SbGaPAs (R3m)

This crystal was modelled from InAlPAs (R3m; itself made from AlP by substitution) by replacing Al by Ga, then replacing In by Sb.

PBE: plane-wave DFT (Quantum ESPRESSO), gave the structure
PET-MAD-S 1.6: machine-learned potential, relaxed for itself

Computing times, on virtual CPUs of a shared server
Method | k-points | One run
PBE (Quantum ESPRESSO) | 11×11×11 | 2.1 min on 8 CPUs
PET-MAD-S 1.6 | n/a | under 1 s on 1 CPU
One run is the wall time to compute the 4-atom cell from scratch, at fixed geometry with those k-points, plus any analysis of its bands, orbitals and charges, which differs between methods.

The cell's proportions changed by 38% as it relaxed. A machine-learned potential finds that this structure, once disturbed, distorts and gains at least 53 meV per atom. The formation energy's elemental references include orthorhombic P.

The crystal is trigonal (R3m). Its primitive cell in extended XYZ format, in Å:
4
Lattice="-3.9052 0 0 1.9526 -3.382 0 1.9526 1.1273 8.8803" pbc="T T T"
Ga -1.953 -1.127 4.392
P 0 -2.255 4.978
As -1.953 -1.127 1.613
Sb 0 0 0.118

Method | Band gap (eV) | Formation energy (eV/atom) | Volume per atom (Å³)
PBE | 0.16 | −0.017 | 29.32
PET-MAD-S 1.6 | n/a | −0.061 | 28.18

Local-orbital LDA in the program SIESTA disagrees on the volume per atom, giving 25.95 Å³.

At 0 K, PET-MAD-S 1.6 finds almost no stiffness against one strain.